Crystal record: Sr4Br3ClI4 (P1)

Sr4Br3ClI4 was modelled from PbBrI (C2/m) by replacing Pb by Sr, then replacing 25% of the Br by Cl in an ordered pattern.

The geometry is from rVV10 (our DFT code, 420 eV cutoff). Single-point runs followed with the hybrid HSE06 (VASP). Values from r2SCAN+rVV10 (our DFT code) follow a separate relaxation.

Computing times, on virtual CPUs of a shared Intel Xeon server
Method | k-points | One run
rVV10 (our DFT code) | 4×4×3 | 4.1 min on 2 CPUs
r2SCAN+rVV10 (our DFT code) | 4×4×3 | 2.9 min on 2 CPUs
DD-RSH-CAM (our DFT code) | 2×2×2 | 6.7 min on 1 CPU
HSE06 (VASP) | 3×3×2 | not given
One run is the wall time to compute the 12-atom cell from scratch, at fixed geometry with those k-points, plus any analysis of its bands, orbitals and charges, which differs between methods. One run of DD-RSH-CAM (our DFT code) leaves out the run for its permittivity. Semilocal runs correct the energies, forces and stresses of HSE06 (VASP) for a coarse k-mesh, and a single run's time leaves them out.

Spin-orbit coupling is left out of the properties listed below, though the crystal holds I. The formation energy's elemental references include the Br2 molecule and the I2 molecule. The HSE06 k-mesh is coarse, which can put its gap about 0.05 eV off. The geometry comes from the rVV10 functional, which tends to make lattice constants too large, by up to about 3%.

Triclinic, P1 (No. 1), with a = 7.772 Å, b = 8.196 Å, c = 9.264 Å, α = 108.7°, β = 104.3°, γ = 109.1°
Cl (0.189, 0.487, 0.667)
Br (0.702, 0.965, 0.162), (0.798, 0.531, 0.336), (0.297, 0.032, 0.835)
I (0.757, 0.546, 0.840), (0.268, 0.052, 0.347), (0.238, 0.448, 0.155), (0.741, 0.948, 0.658)
Sr (0.749, 0.244, 0.003), (0.251, 0.740, 0.505), (0.248, 0.753, 0.993), (0.761, 0.255, 0.498)

Property | rVV10 | HSE06 | r2SCAN+rVV10
Band gap (eV) | 3.62 | 5.03 | 4.57
Formation energy (eV/atom) | −2.255 | n/a | −2.416
Volume per atom (Å³) | 40.44 | n/a | 40.80
Bulk modulus (GPa) | 14 | n/a | 12

In rVV10 the gap is direct in this ordered cell; the valence edge is mainly I p. The hybrid DD-RSH-CAM in our DFT code disagrees on the band gap, giving 6.46 eV.

At 0 K, rVV10 finds no imaginary vibration at the zone centre.